Trigonal ZnBi2Te from first principles

This crystal was derived from ZnSb2Te (R3m) by replacing Sb by Bi.

How was it computed?
Structure relaxed by r2SCAN+D3(BJ) in the program VASP. Relaxed separately: rev-vdW-DF2 (Quantum ESPRESSO), the machine-learned potential SevenNet-0+D3(BJ) and SCAN+rVV10 (VASP).

Computing times, on virtual CPUs of a shared Intel Xeon server
Method | k-points | One run
r2SCAN+D3(BJ) (VASP) | 9×9×9 | not given
r2SCAN+D3(BJ) (GPAW) | 9×9×9 | 14 min on 8 CPUs
rev-vdW-DF2 (Quantum ESPRESSO) | 9×9×9 | not given
r2SCAN+rVV10 (VASP) | 9×9×9 | not given
SCAN+rVV10 (VASP) | 9×9×9 | not given
SevenNet-0+D3(BJ) | n/a | under 1 s on 1 CPU
One run is the wall time to compute the 4-atom cell from scratch, at fixed geometry with those k-points, plus any analysis of its bands, orbitals and charges, which differs between methods.

SCAN+rVV10 is the meta-GGA SCAN with nonlocal correlation for dispersion forces.

Where are the atoms?
{"space_group": "R3m (No. 160, hexagonal axes)", "abc_angstrom": [4.344, 4.344, 24.635], "angles": [90, 90, 120], "sites": [["Zn", "3a", 0, 0, 0.9975], ["Bi", "3a", 0, 0, 0.1117], ["Bi", "3a", 0, 0, 0.8458], ["Te", "3a", 0, 0, 0.6329]]}

What is known of its stability?
At 0 K, rev-vdW-DF2 finds no imaginary vibration at the zone centre, though SevenNet-0+D3(BJ) finds a vibration that is very soft or unstable.

What does the calculation predict?
Formation energy (eV/atom): r2SCAN+D3(BJ) gives −0.159, rev-vdW-DF2 gives −0.096, SevenNet-0+D3(BJ) gives −0.061, SCAN+rVV10 gives −0.099
Volume per atom (Å³): r2SCAN+D3(BJ) gives 33.55, rev-vdW-DF2 gives 33.83, SevenNet-0+D3(BJ) gives 33.53, SCAN+rVV10 gives 32.96
Highest TO phonon at Γ (cm⁻¹): rev-vdW-DF2 gives 172, SevenNet-0+D3(BJ) gives 191

Local-orbital vdW-DF2 in the program SIESTA disagrees on the volume per atom, giving 39.68 Å³.